Relaxed structures from a DFT study of Y on As's site in As2Se3 (C2/m)

They can include metastable forms and reference structures, such as a clean host or a free molecule. Learned potentials proposed many of the starting structures, and made any amorphous part.

A periodic cell (As19Se30Y), relaxed in r2SCAN+rVV10:
50
Lattice="-0.8078 0 9.4708 6.8407 -9.333 0.0162 6.8407 9.333 0.0162" pbc="T T T"
Se 5.097 -5.513 0.321
Se 5.096 5.521 0.322
Se 4.963 -1.82 0.376
Se 11.975 0.002 0.384
Se 4.963 1.829 0.376
As 9.551 -3.796 1.271
As 9.688 0.003 1.34
As 9.552 3.804 1.272
As 2.592 -1.8 1.484
As 2.592 1.81 1.483
Se 7.109 -3.629 2.622
Se 7.11 3.638 2.623
Se 6.981 -7.342 2.733
Se 7.144 0.003 2.662
Se 6.981 7.351 2.737
Se 3.375 -3.732 3.202
Se 3.299 0.004 3.176
Se 3.375 3.739 3.2
Se 10.334 -1.867 3.267
Se 10.333 1.872 3.268
As 7.925 -5.526 4.031
As 8.057 -1.836 4.049
As 8.057 1.842 4.049
As 7.924 5.534 4.033
Y 0.935 0.006 4.68
As 11.425 0.003 5.188
As 4.91 -5.56 5.362
As 4.814 -1.847 5.394
As 4.814 1.854 5.396
As 4.911 5.566 5.364
Se 2.522 -1.899 6.226
Se 2.523 1.907 6.226
Se 9.552 -3.684 6.317
Se 9.552 3.69 6.319
Se 9.378 0.004 6.389
Se 5.914 -7.538 6.544
Se 5.912 7.545 6.546
Se 5.837 -3.642 6.733
Se 5.766 0.003 6.73
Se 5.839 3.648 6.735
As 3.371 -3.734 8.233
As 10.281 -1.87 8.197
As 10.283 1.874 8.199
As 3.372 3.738 8.234
As 3.274 0.002 8.338
Se 8.003 -1.832 9.133
Se 8.005 1.837 9.134
Se 7.876 -5.521 9.169
Se 0.938 0.002 9.241
Se 7.875 5.526 9.17

A periodic cell (As19Se30Y, charge -2), relaxed in r2SCAN+rVV10:
50
Lattice="-0.8078 0 9.4708 6.8407 -9.333 0.0162 6.8407 9.333 0.0162" pbc="T T T"
Se 5.187 -5.486 0.201
Se 12.079 0.008 0.234
Se 5.186 5.495 0.204
Se 4.948 -1.799 0.357
Se 4.948 1.803 0.362
As 9.647 0.001 1.107
As 9.535 -3.804 1.23
As 9.533 3.806 1.229
As 2.549 -1.802 1.533
As 2.552 1.809 1.525
Se 6.987 -7.273 2.834
Se 7.161 -3.588 2.761
Se 7.127 0.001 2.783
Se 7.166 3.596 2.769
Se 6.99 7.279 2.84
Se 3.459 -3.747 3.161
Se 3.456 3.756 3.157
Se 10.409 -1.894 3.346
Se 3.161 0.005 3.254
Se 10.405 1.893 3.346
As 8.049 -5.552 4.18
As 7.98 -1.824 4.192
As 7.987 1.826 4.192
As 8.055 5.561 4.194
As 11.182 -0.002 4.649
Y 0.705 0.007 4.846
As 5.056 -5.559 5.34
As 4.737 -1.83 5.274
As 4.74 1.837 5.281
As 5.067 5.564 5.342
Se 2.43 -1.912 6.177
Se 2.433 1.923 6.177
Se 9.616 -3.715 6.325
Se 9.479 0.001 6.329
Se 9.611 3.719 6.317
Se 6.057 -7.309 6.661
Se 5.803 -3.543 6.697
Se 5.645 0.002 6.68
Se 5.808 3.549 6.703
Se 6.058 7.317 6.662
As 3.405 -3.773 8.144
As 10.505 -1.889 8.069
As 10.509 1.891 8.074
As 3.408 3.779 8.146
As 3.263 0.002 8.391
Se 8.034 -1.789 9.101
Se 8.03 1.793 9.108
Se 7.822 -5.451 9.224
Se 7.819 5.453 9.227
Se 0.862 0.002 9.336

A periodic cell (As19Se30Y), relaxed in r2SCAN+rVV10:
50
Lattice="-0.8078 0 9.4708 6.8407 -9.333 0.0162 6.8407 9.333 0.0162" pbc="T T T"
Se 5.012 -5.652 0.326
Se 5.016 5.652 0.323
Se 5.118 -1.992 0.445
Se 11.841 0 0.356
Se 5.12 1.992 0.441
As 9.507 -3.709 1.311
As 2.746 -1.852 1.336
As 9.527 0 1.288
As 2.746 1.852 1.333
As 9.503 3.711 1.313
Se 7.041 -3.783 2.687
Se 7.01 -0.002 2.665
Se 7.036 3.782 2.685
Se 7.107 -7.456 2.779
Se 7.102 7.457 2.779
Se 10.218 -1.856 3.206
Se 10.214 1.855 3.204
Se 3.438 -3.793 3.256
Se 3.468 -0.002 3.254
Se 3.442 3.789 3.255
As 7.971 -1.871 4.025
As 7.965 1.868 4.021
As 8.051 -5.592 4.147
As 1.214 -0.002 4.113
As 8.046 5.591 4.145
As 4.76 -1.949 5.301
As 4.761 1.947 5.303
As 4.809 -5.619 5.412
As 11.695 0.001 5.431
As 4.805 5.619 5.408
Se 2.545 -1.931 6.248
Se 2.546 1.928 6.248
Se 9.45 0.001 6.28
Se 9.439 -3.708 6.351
Se 9.441 3.707 6.354
Se 5.86 -0.003 6.522
Se 5.822 -3.739 6.709
Se 5.819 3.739 6.71
Se 5.806 -7.486 6.792
Se 5.804 7.487 6.788
Y 3.506 -0.002 8.1
As 3.402 -3.799 8.24
As 10.182 -1.852 8.162
As 10.182 1.851 8.163
As 3.406 3.796 8.239
Se 7.902 -5.63 9.192
Se 7.845 -1.87 9.153
Se 7.845 1.864 9.153
Se 7.9 5.628 9.189
Se 0.974 -0.002 9.335

A periodic cell (As19Se30Y, charge +2), relaxed in r2SCAN+rVV10:
50
Lattice="-0.8078 0 9.4708 6.8407 -9.333 0.0162 6.8407 9.333 0.0162" pbc="T T T"
Se 5.072 -5.533 0.35
Se 5.073 5.534 0.353
Se 11.919 0 0.481
Se 5.089 -1.225 0.569
Se 5.092 1.219 0.566
As 2.563 -1.746 1.347
As 2.561 1.748 1.344
As 9.558 -3.742 1.368
As 9.583 0.001 1.378
As 9.555 3.74 1.363
Se 7.084 -3.642 2.623
Se 7.082 3.637 2.618
Se 6.999 -7.379 2.695
Se 6.997 7.378 2.698
Se 7.116 -0.003 2.867
Se 3.433 -3.767 3.153
Se 3.189 -0.001 3.216
Se 3.435 3.762 3.151
Se 10.323 -1.883 3.334
Se 10.321 1.878 3.329
As 8.025 -5.534 4.03
As 8.021 5.528 4.029
As 8.067 -1.889 4.123
As 0.97 -0.003 4.088
As 8.065 1.885 4.119
As 4.767 -1.967 5.231
As 4.777 1.96 5.24
As 4.929 -5.621 5.397
As 11.754 0 5.415
As 4.932 5.619 5.399
Se 2.454 -2.017 6.022
Se 2.464 2.013 6.029
Se 9.559 -0.001 6.414
Se 9.531 -3.762 6.462
Se 9.531 3.757 6.459
Se 5.68 -0.005 6.565
Se 5.932 -7.448 6.736
Se 5.851 -3.677 6.653
Se 5.855 3.674 6.661
Se 5.936 7.447 6.733
Y 3.094 -0.007 7.773
As 3.316 -3.926 8.172
As 3.321 3.922 8.173
As 10.291 -1.801 8.284
As 10.29 1.797 8.282
Se 7.876 -5.505 9.156
Se 7.972 -1.8 9.193
Se 7.969 1.793 9.194
Se 7.872 5.5 9.154
Se 0.732 -0.002 9.31

A periodic cell (As19Se30Y, charge -2), relaxed in r2SCAN+rVV10:
50
Lattice="-0.8078 0 9.4708 6.8407 -9.333 0.0162 6.8407 9.333 0.0162" pbc="T T T"
Se 4.944 -5.711 0.334
Se 5.139 -2.064 0.417
Se 11.706 -0.048 0.382
Se 5.135 1.949 0.376
Se 4.878 5.658 0.352
As 2.781 -1.867 1.237
As 9.361 -0.023 1.305
As 2.816 1.74 1.282
As 9.39 -3.779 1.354
As 9.478 3.79 1.386
Se 6.932 -3.84 2.729
Se 6.942 0.014 2.72
Se 7.046 3.796 2.734
Se 7.148 -7.508 2.767
Se 7.148 7.471 2.802
Se 10.071 -1.874 3.134
Se 10.201 1.835 3.126
Se 3.395 3.838 3.128
Se 3.469 -3.818 3.164
Se 3.551 -0.026 3.175
As 7.812 -1.887 4.04
As 7.995 1.883 4.035
As 8.036 -5.626 4.108
As 1.327 -0.029 4.085
As 8.122 5.632 4.147
As 4.913 2.222 5.285
As 4.876 -5.766 5.45
As 11.66 -0.051 5.427
As 4.766 5.757 5.418
As 5.218 -2 5.927
Se 2.787 -1.985 6.125
Se 9.388 -0.02 6.197
Se 2.68 1.915 6.228
Se 9.36 -3.713 6.314
Se 9.439 3.65 6.305
Se 6.092 0.571 6.485
Se 5.825 3.994 6.711
Se 5.803 -7.629 6.774
Se 5.77 7.511 6.81
Se 5.848 -4.166 6.966
Y 3.802 -0.128 7.921
As 3.388 -3.879 8.212
As 10.027 -1.869 8.204
As 10.037 1.789 8.21
As 3.316 3.758 8.213
Se 7.869 -5.728 9.141
Se 7.722 -1.855 9.101
Se 7.763 1.883 9.134
Se 1.204 -0.044 9.151
Se 7.861 5.623 9.163

A periodic cell (As19Se30Y, charge -2), relaxed in r2SCAN+rVV10:
50
Lattice="-0.8078 0 9.4708 6.8407 -9.333 0.0162 6.8407 9.333 0.0162" pbc="T T T"
Se 4.989 5.665 0.23
Se 5.032 -5.625 0.278
Se 5.11 -1.936 0.328
Se 11.839 0.002 0.317
Se 5.09 1.994 0.319
As 9.454 -3.657 1.223
As 2.72 -1.882 1.25
As 9.576 0.16 1.431
As 2.771 1.878 1.354
As 9.597 3.58 1.45
Se 6.928 0.034 2.592
Se 6.961 3.822 2.574
Se 7.089 -3.721 2.7
Se 7.165 7.472 2.82
Se 7.224 -7.437 2.916
Se 10.309 1.868 3.052
Se 3.488 -3.83 3.239
Se 10.231 -1.785 3.229
Se 3.607 0.032 3.221
Se 3.593 3.773 3.306
As 7.942 -1.822 3.977
As 7.236 1.934 4.113
As 8.062 5.575 4.088
As 1.403 0.046 4.221
As 8.238 -5.647 4.336
As 4.841 1.959 4.97
As 4.806 -1.929 5.268
As 4.783 5.646 5.337
As 4.72 -5.619 5.395
As 11.587 0.01 5.427
Se 2.544 -1.927 6.147
Se 9.401 -3.67 6.263
Se 9.35 0.039 6.308
Se 2.197 1.937 6.354
Se 9.352 3.707 6.369
Se 5.813 -0.014 6.493
Se 5.809 -3.78 6.647
Se 5.742 3.738 6.594
Se 5.78 7.524 6.733
Se 5.685 -7.477 6.79
Y 3.38 0.037 7.989
As 10.112 1.842 8.111
As 3.301 3.754 8.079
As 3.365 -3.815 8.247
As 10.152 -1.813 8.21
Se 7.822 -1.94 9.128
Se 7.892 5.73 9.141
Se 7.858 -5.607 9.231
Se 7.811 1.875 9.191
Se 0.952 0.036 9.386

A periodic cell (As39Se60Y), relaxed in r2SCAN+rVV10:
100
Lattice="-13.6814 0 -0.0324 -6.0329 9.333 -9.487 -6.0329 -9.333 -9.487" pbc="T T T"
Se -13.883 0.001 -18.667
As -16.215 0.004 -17.686
Se -18.667 0.001 -16.257
Se -11.828 -1.863 -16.227
Se -11.829 1.865 -16.229
Se -15.424 -1.855 -15.818
Se -22.265 0.002 -15.839
Se -15.426 1.86 -15.819
As -10.843 -3.756 -14.873
As -17.655 -1.86 -14.882
As -10.815 0.001 -14.855
As -17.657 1.862 -14.884
As -10.845 3.757 -14.876
As -20.972 -1.937 -13.745
As -20.968 1.941 -13.745
As -14.09 -3.734 -13.615
As -14.041 0.001 -13.586
As -14.089 3.734 -13.613
Se -9.501 -5.617 -12.662
Se -16.32 -3.716 -12.665
Se -9.496 -1.923 -12.741
Se -16.291 0 -12.689
Se -9.489 1.921 -12.742
Se -16.319 3.715 -12.664
Se -9.504 5.615 -12.661
Se -19.857 0.001 -12.458
Se -19.93 -3.747 -12.324
Se -19.926 3.75 -12.323
Se -13.093 -5.599 -12.244
Se -13.071 -1.868 -12.213
Se -13.07 1.867 -12.212
Se -13.091 5.597 -12.244
Y -8.56 0 -10.885
As -8.737 -7.48 -10.81
As -15.552 -5.595 -10.815
As -15.54 -1.864 -10.813
As -15.54 1.861 -10.814
As -15.55 5.591 -10.815
As -8.739 7.477 -10.81
As -8.683 -3.786 -10.743
As -8.681 3.783 -10.744
Se -17.893 -5.602 -9.851
Se -17.895 -1.867 -9.87
Se -17.893 1.869 -9.87
Se -17.891 5.602 -9.85
Se -11.067 -7.462 -9.809
Se -11.032 -3.726 -9.811
Se -11.03 3.729 -9.81
Se -11.069 7.464 -9.807
Se -11.12 0.002 -9.701
Se -14.685 -7.466 -9.186
Se -7.842 -5.64 -9.175
Se -14.691 -3.73 -9.176
Se -14.69 3.729 -9.176
Se -7.843 5.639 -9.176
Se -14.684 7.465 -9.186
Se -7.799 -1.996 -9.069
Se -14.705 -0.001 -9.149
Se -7.799 1.994 -9.067
As -17.025 -7.458 -8.217
As -10.186 -5.602 -8.158
As -17.039 -3.711 -8.228
As -10.171 -1.843 -8.187
As -17.036 0.001 -8.219
As -10.174 1.848 -8.184
As -17.038 3.715 -8.227
As -10.185 5.609 -8.157
As -17.023 7.462 -8.216
Se -12.625 -5.601 -6.764
Se -5.814 -3.742 -6.757
Se -5.814 3.744 -6.757
Se -12.623 5.606 -6.763
Se -12.636 -1.877 -6.715
Se -5.841 0 -6.744
Se -12.637 1.882 -6.713
Se -16.27 -1.856 -6.36
Se -16.269 1.857 -6.358
Se -16.247 -5.575 -6.349
Se -9.412 -3.761 -6.26
Se -9.391 0.001 -6.304
Se -9.411 3.762 -6.259
Se -16.243 5.577 -6.348
As -4.824 -1.863 -5.383
As -11.632 0.001 -5.366
As -4.821 1.862 -5.383
As -11.64 -3.74 -5.342
As -11.639 3.743 -5.341
As -14.926 -3.707 -4.154
As -14.924 3.706 -4.156
As -8.07 -1.873 -4.133
As -14.92 0 -4.145
As -8.072 1.872 -4.133
Se -10.302 -1.873 -3.188
Se -3.485 -0.001 -3.192
Se -10.304 1.871 -3.187
Se -13.919 -1.855 -2.77
Se -7.07 -0.001 -2.757
Se -13.916 1.853 -2.77
As -9.515 -0.003 -1.327
Se -11.857 -0.001 -0.343

A periodic cell (As39Se60Y, charge -2), relaxed in r2SCAN+rVV10:
100
Lattice="-13.6814 0 -0.0324 -6.0329 9.333 -9.487 -6.0329 -9.333 -9.487" pbc="T T T"
Se -13.847 0.009 -18.74
As -16.123 0.118 -17.534
Se -18.684 -0.002 -16.275
Se -11.835 -1.847 -16.227
Se -11.758 1.874 -16.237
Se -15.286 1.868 -15.96
Se -22.239 0.001 -15.885
Se -15.387 -1.803 -15.756
As -10.85 -3.744 -14.88
As -17.619 -1.84 -14.857
As -10.782 0 -14.881
As -18.174 1.883 -14.753
As -10.738 3.758 -14.8
As -20.56 1.877 -13.899
As -20.962 -1.944 -13.772
As -14.104 -3.723 -13.635
As -14.075 0.004 -13.568
As -14.129 3.747 -13.605
Se -9.496 -1.894 -12.814
Se -9.559 5.616 -12.779
Se -9.531 -5.6 -12.697
Se -16.329 -3.694 -12.672
Se -16.313 0.019 -12.658
Se -9.726 1.923 -12.609
Se -16.354 3.71 -12.645
Se -19.845 -0.047 -12.426
Se -19.98 3.732 -12.352
Se -13.101 -5.586 -12.284
Se -19.934 -3.744 -12.346
Se -13.1 5.591 -12.268
Se -13.07 -1.843 -12.232
Se -13.153 1.881 -12.141
As -8.873 3.593 -11.013
Y -8.642 0.031 -10.925
As -8.748 -7.473 -10.83
As -15.523 -5.59 -10.795
As -15.555 -1.847 -10.813
As -15.536 1.863 -10.838
As -15.581 5.58 -10.826
As -8.726 -3.781 -10.737
As -8.712 7.468 -10.744
Se -17.895 -1.877 -9.867
Se -17.949 1.868 -9.854
Se -17.907 5.62 -9.886
Se -11.039 -7.458 -9.755
Se -17.879 -5.585 -9.84
Se -11.05 -3.646 -9.835
Se -11.059 7.4 -9.816
Se -11.112 3.735 -9.728
Se -11.148 0.01 -9.632
Se -7.802 -5.623 -9.255
Se -14.659 -7.46 -9.214
Se -14.675 -3.718 -9.172
Se -7.833 2.024 -9.164
Se -14.72 3.742 -9.17
Se -7.844 5.695 -9.222
Se -14.688 7.462 -9.191
Se -7.817 -1.986 -9.124
Se -14.722 0.014 -9.145
As -10.155 5.638 -8.269
As -17.047 -7.468 -8.207
As -17.021 -3.722 -8.198
As -10.206 -1.877 -8.241
As -17.07 0.034 -8.242
As -10.159 1.88 -8.165
As -17.074 3.706 -8.247
As -17.012 7.478 -8.23
As -10.079 -5.739 -8.015
Se -12.634 -5.574 -6.786
Se -5.839 3.758 -6.751
Se -5.772 -3.738 -6.718
Se -12.604 -1.884 -6.688
Se -5.844 0.021 -6.736
Se -12.608 1.905 -6.675
Se -12.607 5.634 -6.717
Se -16.186 -5.595 -6.364
Se -16.253 -1.835 -6.355
Se -16.285 1.881 -6.4
Se -16.254 5.586 -6.369
Se -9.359 0.012 -6.254
Se -9.364 -3.789 -6.212
Se -9.363 3.767 -6.203
As -4.806 -1.856 -5.365
As -4.822 1.868 -5.369
As -11.6 -3.743 -5.322
As -11.593 0.014 -5.332
As -11.604 3.779 -5.317
As -14.981 -3.723 -4.246
As -8.085 -1.863 -4.159
As -14.959 -0.003 -4.177
As -8.129 1.893 -4.202
As -14.941 3.718 -4.169
Se -10.318 -1.869 -3.203
Se -3.518 0.026 -3.248
Se -10.323 1.881 -3.167
Se -13.944 -1.874 -2.84
Se -7.085 0.002 -2.795
Se -13.925 1.861 -2.812
As -9.491 0.021 -1.34
Se -11.852 0.019 -0.36

A periodic cell (As19Se30Y, charge -2), relaxed in r2SCAN+rVV10:
50
Lattice="-0.8078 0 9.4708 6.8407 -9.333 0.0162 6.8407 9.333 0.0162" pbc="T T T"
Se 5.025 -5.653 0.244
Se 4.995 5.668 0.239
Se 5.157 2.012 0.315
Se 11.832 -0.068 0.384
Se 5.132 -1.924 0.474
As 9.428 -3.682 1.279
As 2.825 -1.859 1.268
As 9.552 0.061 1.294
As 2.836 1.869 1.376
As 9.535 3.769 1.358
Se 7.123 3.759 2.616
Se 7.005 -3.783 2.725
Se 7.017 0.032 2.741
Se 7.125 -7.453 2.808
Se 7.069 7.455 2.848
Se 3.471 -3.809 3.161
Se 10.28 1.874 3.152
Se 10.221 -1.854 3.259
Se 3.51 -0.002 3.27
Se 3.767 3.793 3.302
As 8.032 1.88 4.024
As 7.985 -1.849 4.078
As 1.255 -0.012 4.142
As 8.091 5.571 4.088
As 7.769 -5.6 4.323
As 4.502 2.208 4.95
As 5.383 -5.645 5.21
As 4.577 5.642 5.266
As 4.897 -1.931 5.404
As 11.612 0.028 5.402
Se 2.559 -1.957 6.182
Se 9.348 0.042 6.227
Se 2.441 1.926 6.242
Se 9.271 -3.691 6.353
Se 9.278 3.704 6.493
Se 5.659 3.83 6.543
Se 5.919 -0.173 6.618
Se 5.816 -7.503 6.764
Se 5.85 -3.826 6.759
Se 5.68 7.559 6.784
Y 3.53 -0.046 8.037
As 10.069 1.969 8.049
As 3.303 -3.947 8.056
As 10.204 -1.816 8.2
As 3.379 3.804 8.155
Se 7.88 -5.629 9.227
Se 7.794 -1.915 9.25
Se 7.81 1.82 9.193
Se 7.873 5.658 9.211
Se 1.036 0.067 9.354

A periodic cell (As39Se60Y, charge -2), relaxed in r2SCAN+rVV10:
100
Lattice="-13.6814 0 -0.0324 -6.0329 9.333 -9.487 -6.0329 -9.333 -9.487" pbc="T T T"
Se -13.866 -0.019 -18.65
As -16.197 -0.009 -17.682
Se -18.659 -0.016 -16.274
Se -11.835 -1.874 -16.204
Se -11.799 1.851 -16.189
Se -15.424 -1.884 -15.841
Se -22.255 -0.053 -15.802
Se -15.417 1.835 -15.836
As -10.837 -3.776 -14.906
As -17.653 -1.891 -14.914
As -17.641 1.831 -14.905
As -10.785 -0.024 -14.811
As -11.204 3.754 -14.674
As -21.179 2.154 -14.09
As -13.579 3.701 -13.777
As -14.129 -3.771 -13.635
As -20.797 -1.961 -13.621
As -14.075 -0.003 -13.599
Se -9.407 -1.975 -12.768
Se -9.541 1.916 -12.764
Se -16.334 -3.747 -12.693
Se -16.329 -0.02 -12.748
Se -9.46 -5.641 -12.638
Se -16.48 3.702 -12.56
Se -9.567 5.642 -12.645
Se -20.031 3.793 -12.503
Se -19.747 -0.206 -12.362
Se -13.103 -5.628 -12.28
Se -19.868 -3.874 -12.258
Se -13.116 -1.869 -12.201
Se -13.064 1.843 -12.211
Se -13.106 5.586 -12.239
Y -8.476 -0.03 -10.971
As -15.677 1.965 -10.983
As -15.686 5.457 -10.994
As -8.681 3.772 -10.854
As -8.706 -7.486 -10.774
As -15.563 -5.625 -10.829
As -15.478 -1.858 -10.768
As -8.745 7.465 -10.823
As -8.649 -3.846 -10.737
Se -17.963 1.791 -9.871
Se -11.045 -7.479 -9.811
Se -17.856 -5.642 -9.777
Se -11.011 -3.771 -9.83
Se -17.898 -1.976 -9.812
Se -11.072 -0.018 -9.766
Se -11.039 3.711 -9.846
Se -17.965 5.628 -9.847
Se -11.075 7.451 -9.81
Se -14.77 3.715 -9.25
Se -14.636 -7.495 -9.231
Se -7.773 -5.672 -9.185
Se -14.669 -3.736 -9.226
Se -7.851 5.622 -9.225
Se -14.7 7.496 -9.181
Se -7.798 -1.993 -9.06
Se -14.709 -0.058 -9.144
Se -7.806 1.984 -9.134
As -17.023 0.042 -8.255
As -10.167 1.824 -8.267
As -17.076 3.737 -8.252
As -17.028 7.438 -8.264
As -17.045 -3.688 -8.233
As -10.149 -1.866 -8.214
As -10.188 5.579 -8.199
As -16.914 -7.444 -8.067
As -10.176 -5.616 -8.132
Se -12.536 -5.629 -6.861
Se -5.868 -0.004 -6.75
Se -12.634 1.87 -6.758
Se -5.87 3.735 -6.759
Se -12.618 5.567 -6.789
Se -5.858 -3.745 -6.736
Se -12.656 -1.9 -6.734
Se -16.307 1.852 -6.419
Se -16.27 5.516 -6.422
Se -15.931 -5.61 -6.308
Se -9.42 -3.764 -6.303
Se -16.303 -1.848 -6.322
Se -9.407 -0.021 -6.335
Se -9.388 3.734 -6.298
As -11.635 -3.74 -5.384
As -4.84 -1.853 -5.373
As -11.647 -0.003 -5.412
As -4.853 1.854 -5.421
As -11.603 3.714 -5.367
As -15.024 -3.655 -4.238
As -8.123 -1.906 -4.15
As -14.915 -0.006 -4.131
As -8.108 1.837 -4.141
As -14.87 3.668 -4.115
Se -10.357 -1.902 -3.238
Se -3.484 0.015 -3.196
Se -10.325 1.857 -3.221
Se -13.946 -1.835 -2.773
Se -7.1 -0.05 -2.77
Se -13.887 1.821 -2.753
As -9.494 -0.041 -1.252
Se -11.847 0.039 -0.263

A periodic cell (As39Se60Y, charge -2), relaxed in r2SCAN+rVV10:
100
Lattice="-13.6814 0 -0.0324 -6.0329 9.333 -9.487 -6.0329 -9.333 -9.487" pbc="T T T"
Se -13.938 -0.019 -18.644
As -16.284 -0.025 -17.637
Se -11.79 -1.846 -16.167
Se -18.701 0.016 -16.245
Se -11.825 1.863 -16.222
Se -22.231 0.011 -15.857
Se -15.418 1.854 -15.875
Se -15.551 -1.881 -15.825
As -17.611 1.864 -14.87
As -10.888 3.759 -14.895
As -10.768 -3.709 -14.823
As -17.823 -1.864 -14.849
As -10.731 -0.031 -14.809
As -20.794 2.169 -13.689
As -14.144 -3.749 -13.628
As -14.018 -0.012 -13.595
As -14.119 3.721 -13.599
As -20.705 -1.99 -13.146
Se -9.453 -1.976 -12.893
Se -9.528 -5.665 -12.683
Se -16.373 -3.722 -12.685
Se -16.273 0.012 -12.746
Se -9.369 1.927 -12.743
Se -16.351 3.713 -12.669
Se -9.565 5.639 -12.661
Se -19.532 0.662 -12.402
Se -13.139 -5.604 -12.277
Se -19.937 4.022 -12.295
Se -13.092 -1.893 -12.229
Se -13.067 1.865 -12.226
Se -13.135 5.597 -12.248
Se -19.964 -4.096 -12.094
Y -8.238 -0.139 -11.099
As -8.83 -7.547 -10.792
As -15.622 -5.63 -10.804
As -8.713 -3.872 -10.783
As -15.62 -1.866 -10.844
As -15.574 1.889 -10.777
As -8.722 3.769 -10.79
As -15.593 5.595 -10.791
As -8.808 7.463 -10.765
Se -17.96 -1.824 -9.958
Se -17.938 -5.66 -9.851
Se -10.942 -0.044 -9.883
Se -11.05 3.679 -9.86
Se -11.135 -7.485 -9.817
Se -11.096 -3.755 -9.826
Se -17.891 1.927 -9.841
Se -17.918 5.612 -9.802
Se -11.122 7.444 -9.791
Se -14.708 -7.471 -9.195
Se -7.92 -5.663 -9.181
Se -14.782 -3.729 -9.178
Se -14.756 -0.014 -9.158
Se -7.805 1.952 -9.159
Se -14.693 3.75 -9.172
Se -14.701 7.469 -9.195
Se -7.813 -2.047 -9.065
Se -7.903 5.648 -9.138
As -10.173 -1.852 -8.291
As -17.104 0.021 -8.263
As -10.145 1.776 -8.325
As -17.053 -7.501 -8.155
As -10.256 -5.593 -8.174
As -17.124 -3.743 -8.249
As -17.031 7.465 -8.167
As -17.051 3.762 -8.141
As -10.223 5.588 -8.126
Se -12.662 -5.614 -6.753
Se -5.917 -3.774 -6.774
Se -12.702 -1.875 -6.78
Se -5.926 -0.012 -6.83
Se -12.677 1.849 -6.805
Se -5.819 3.724 -6.795
Se -12.697 5.588 -6.756
Se -16.321 -5.514 -6.433
Se -16.389 -1.862 -6.407
Se -16.335 1.829 -6.361
Se -16.226 5.592 -6.372
Se -9.469 -3.767 -6.294
Se -9.434 -0.026 -6.33
Se -9.438 3.733 -6.3
As -4.937 -1.864 -5.46
As -4.916 1.862 -5.458
As -11.697 -3.717 -5.398
As -11.683 -0.012 -5.448
As -11.678 3.694 -5.413
As -14.998 -0.035 -4.15
As -14.976 -3.573 -4.139
As -8.141 -1.882 -4.136
As -8.13 1.856 -4.143
As -14.908 3.587 -4.124
Se -10.355 -1.874 -3.182
Se -3.562 -0.023 -3.185
Se -10.35 1.86 -3.192
Se -13.957 -1.797 -2.752
Se -7.125 -0.012 -2.779
Se -13.966 1.738 -2.784
As -9.571 -0.008 -1.312
Se -11.898 -0.015 -0.318

A periodic cell (As19Se30Y), relaxed in HSE06:
50
Lattice="-0.8078 0 9.4708 6.8407 -9.333 0.0162 6.8407 9.333 0.0162" pbc="T T T"
Se 4.99 -5.652 0.312
Se 11.817 0 0.349
Se 4.993 5.652 0.309
Se 5.095 -1.999 0.425
Se 5.096 2 0.421
As 9.525 -3.7 1.33
As 2.762 -1.856 1.34
As 9.537 0.001 1.294
As 2.762 1.858 1.339
As 9.522 3.701 1.33
Se 7.061 -3.757 2.692
Se 7.025 -0.001 2.676
Se 7.057 3.756 2.69
Se 7.128 -7.453 2.802
Se 7.125 7.452 2.803
Se 10.224 -1.847 3.203
Se 3.482 -0.002 3.24
Se 10.221 1.845 3.2
Se 3.444 -3.806 3.263
Se 3.448 3.801 3.264
As 7.985 -1.861 4.018
As 7.982 1.859 4.015
As 8.064 -5.576 4.135
As 1.246 -0.001 4.112
As 8.06 5.574 4.133
As 4.745 -1.952 5.283
As 4.747 1.949 5.284
As 4.79 -5.625 5.411
As 4.788 5.624 5.408
As 11.678 0 5.451
Se 2.546 -1.933 6.234
Se 2.547 1.931 6.234
Se 9.442 0 6.299
Se 9.431 -3.697 6.356
Se 9.433 3.697 6.359
Se 5.824 -0.003 6.504
Se 5.79 -3.744 6.68
Se 5.788 3.742 6.68
Se 5.786 -7.481 6.778
Se 5.785 7.481 6.776
Y 3.478 -0.002 8.07
As 3.389 -3.805 8.245
As 10.167 -1.846 8.164
As 10.167 1.844 8.165
As 3.391 3.801 8.244
Se 7.926 -5.625 9.217
Se 7.873 -1.874 9.176
Se 7.873 1.868 9.176
Se 7.926 5.621 9.214
Se 1.002 -0.001 9.373

A periodic cell (As19Se30Y, charge +2), relaxed in HSE06:
50
Lattice="-0.8078 0 9.4708 6.8407 -9.333 0.0162 6.8407 9.333 0.0162" pbc="T T T"
Se 5.056 -5.551 0.342
Se 5.056 5.551 0.345
Se 11.905 0 0.465
Se 5.057 -1.2 0.576
Se 5.059 1.196 0.573
As 9.57 -3.742 1.382
As 2.581 -1.736 1.375
As 9.592 0.001 1.379
As 2.578 1.739 1.372
As 9.567 3.74 1.377
Se 7.107 -3.65 2.627
Se 7.105 3.646 2.623
Se 7.032 -7.389 2.71
Se 7.032 7.388 2.713
Se 7.13 -0.002 2.851
Se 3.423 -3.779 3.165
Se 3.205 -0.001 3.216
Se 3.424 3.773 3.162
Se 10.324 -1.884 3.323
Se 10.323 1.877 3.32
As 8.027 -5.535 4.027
As 8.024 5.529 4.027
As 8.077 -1.893 4.102
As 1 -0.002 4.101
As 8.077 1.89 4.099
As 4.759 -1.964 5.229
As 4.767 1.959 5.238
As 4.9 -5.619 5.388
As 11.738 -0.001 5.425
As 4.903 5.616 5.392
Se 2.462 -2.024 6.002
Se 2.47 2.021 6.007
Se 9.556 -0.001 6.42
Se 9.526 -3.766 6.463
Se 9.524 3.762 6.46
Se 5.842 -3.687 6.613
Se 5.643 -0.005 6.567
Se 5.847 3.684 6.621
Se 5.908 -7.444 6.706
Se 5.913 7.441 6.704
Y 3.089 -0.004 7.757
As 3.307 -3.961 8.173
As 3.312 3.957 8.174
As 10.278 -1.791 8.289
As 10.277 1.786 8.287
Se 7.904 -5.497 9.18
Se 7.992 -1.799 9.205
Se 7.99 1.793 9.206
Se 7.9 5.49 9.178
Se 0.742 -0.002 9.36
